Magnetic moments of Cd2V3NiO8 (P-1)

The starting structure is that of Zn2CrFe3O8 (R-3m), with Cr replaced by Ni, Zn replaced by Cd, and Fe replaced by V.

Method
VASP relaxed the atoms and the lattice in PBE+U, with PBE PAW potentials (O, V_pv, Ni_pv, Cd), a 520 eV cutoff, Gaussian smearing of 0.05 eV, U = 3.25 eV on V d, U = 6.2 eV on Ni d and 5×5×5 k-points along the computed cell's own vectors. r2SCAN was run once at that geometry, with no U, from the same starting spins. The spins are collinear and spin–orbit coupling is left out, so no moment has an orbital part. An atom's moment is the part within a sphere round it, so the atoms' moments needn't add up to the cell's. In a test, such moments on V to Ni lay typically 0.2 to 0.4 μB from measured ordered moments. In a test, a search of spin orders like the one below ended with antiparallel spins for three in four known antiferromagnets, and with parallel ones for seven in eight ferromagnets.

Computing times, on virtual CPUs of a shared Intel Xeon server
Method | k-points | Work | Runs | Total CPU time
PBE+U (VASP) | 5×5×5 | 1 cell of 14 atoms, relaxed | 34 | 50 h
r2SCAN (VASP) | 5×5×5 | 1 cell of 14 atoms, fixed geometry | 1 | 72 min
A total includes any relaxation, mostly from another method's geometry, and further runs for band edges, spin states, other properties or references, whose cells and meshes can differ.

The PBE+U formation energy is against the pure elements, each relaxed by the same method but with no U on V or Ni. It includes the fitted corrections of Wang et al. (2021) that the Materials Project uses: −0.687 eV for each O, −1.700 eV for each V and −2.541 eV for each Ni. In a test on known compounds, such values lay typically 0.05 eV per atom from measured enthalpies, and over 0.18 in one case of ten. It doesn't show whether the crystal is stable against other compounds.

Structure
The crystal is triclinic (P-1). Its 14-atom cell in extended XYZ format, in Å:
14
Lattice="3.1627 1.7812 5.147 -3.0558 1.8388 5.061 0.1034 -3.5895 5.0932" pbc="T T T"
O 0.169 0.074 11.705
O -1.621 -0.956 8.683
O 1.937 -0.929 8.786
O 0.052 2.083 8.784
O 0.046 -0.058 3.571
O 1.836 0.972 6.594
O -1.721 0.945 6.491
O 0.164 -2.067 6.493
V -1.472 2.722 7.622
V 1.637 2.693 7.665
V 0.161 1.818 12.742
Ni 0.11 3.613 10.196
Cd 0.105 -0.036 5.75
Cd 0.11 0.052 9.527

Spin moments in μB, in the same order of atoms:
PBE+U: −0.01 0.02 0.00 0.00 −0.01 0.02 0.00 0.00 1.89 1.90 1.08 1.78 0.01 0.01
r2SCAN: 0.00 0.04 0.01 0.02 0.00 0.04 0.01 0.02 1.80 1.81 1.18 1.65 0.02 0.02

Results
Net spin moment of the 14-atom cell: PBE+U gives 7.00 μB, r2SCAN gives 7.00 μB
Formation energy: PBE+U gives −2.038 eV/atom
Volume: PBE+U gives 12.23 Å³ per atom

In PBE+U the state given has parallel spins, and a gap at the computed k-points. Its spins started with sizes of 3 μB on V and 3 μB on Ni. The crystal was first relaxed from a start with parallel spins, and two other patterns of signs were then tried at that geometry. The first state was taken further. The nearest other had antiparallel spins that cancel, and lay 8 meV per atom of Ni or V above it. So small a difference leaves the true order open. While the symmetry was kept, the lowest of these states had partly filled d levels and no gap. So it was relaxed again with no symmetry, which lets the d orbitals fill otherwise. That lowered it by 23 meV per atom, and gave the structure and values here. The orders weren't compared again. Any distortions of under 0.02 Å were then averaged out. The crystal started in the space group R-3m and ended in P-1. That change may belong to this one state at 0 K, and need not be seen in a sample.